Crystal record: SbNi3O6 (R3)

The starting structure is that of Ni3TeO6 (R3), with Te replaced by Sb.

Method
VASP relaxed the atoms and the lattice in PBE+U, with PBE PAW potentials (O, Ni_pv, Sb), a 520 eV cutoff, Gaussian smearing of 0.05 eV, U = 6.2 eV on Ni d and 5×5×5 k-points along the computed cell's own vectors. r2SCAN was run once at that geometry, with no U, from the same starting spins. The spins are collinear and spin–orbit coupling is left out, so no moment has an orbital part. An atom's moment is the part within a sphere round it, so the atoms' moments needn't add up to the cell's. In a test, such moments on V to Ni lay typically 0.2 to 0.4 μB from measured ordered moments. In a test, a search of spin orders like the one below ended with antiparallel spins for three in four known antiferromagnets, and with parallel ones for seven in eight ferromagnets.

Computing times, on virtual CPUs of a shared server
Method | k-points | Work | Runs | Total CPU time
PBE+U (VASP) | 5×5×5 | 1 cell of 10 atoms, relaxed | 10 | 58 min
r2SCAN (VASP) | 5×5×5 | 1 cell of 10 atoms, fixed geometry | 1 | 14 min
A total includes any relaxation, mostly from another method's geometry, and further runs for band edges, spin states, other properties or references, whose cells and meshes can differ.

In a metal, r2SCAN tends to overstate moments. The PBE+U formation energy is against the pure elements, each relaxed by the same method but with no U on Ni. It includes the fitted corrections of Wang et al. (2021) that the Materials Project uses: −0.687 eV for each O and −2.541 eV for each Ni. In a test on known compounds, such values lay typically 0.05 eV per atom from measured enthalpies, and over 0.18 in one case of ten. It doesn't show whether the crystal is stable against other compounds.

Structure
The crystal is trigonal, R3 (No. 146, hexagonal axes), with a = 5.139 Å, c = 13.936 Å. These and the sites are of the conventional cell, and the computed one has 10 atoms.

Element | Site | Position | Spin moment in PBE+U (μB) | Spin moment in r2SCAN (μB)
O | 9b | 0.3089, 0.3048, 0.1113 | 0.01 | 0.08
O | 9b | 0.0315, 0.3722, 0.2809 | −0.03 | 0.08
Ni | 3a | 0, 0, 0.0149 | 1.62 | 1.33
Ni | 3a | 0, 0, 0.2162 | 1.77 | 1.64
Ni | 3a | 0, 0, 0.5116 | 1.67 | 1.44
Sb | 3a | 0, 0, 0.7123 | 0.02 | 0.02

Results
Net spin moment of the 10-atom cell: PBE+U gives 5.00 μB, r2SCAN gives 5.00 μB
Formation energy: PBE+U gives −1.419 eV/atom
Volume: PBE+U gives 10.62 Å³ per atom

In PBE+U the state given has parallel spins, and no gap or one of under 0.1 eV. Its spins started with sizes of 3 μB on Ni. The crystal was first relaxed from a start with parallel spins, and two other patterns of signs were then tried at that geometry. The first state is the one given. The nearest other had antiparallel spins that don't cancel, with a net moment of 1.00 μB for this cell, and lay 3 meV per atom of Ni above it. So small a difference leaves the true order open. The relaxation kept the symmetry of the atoms and their starting spins. Any distortions of under 0.02 Å were then averaged out.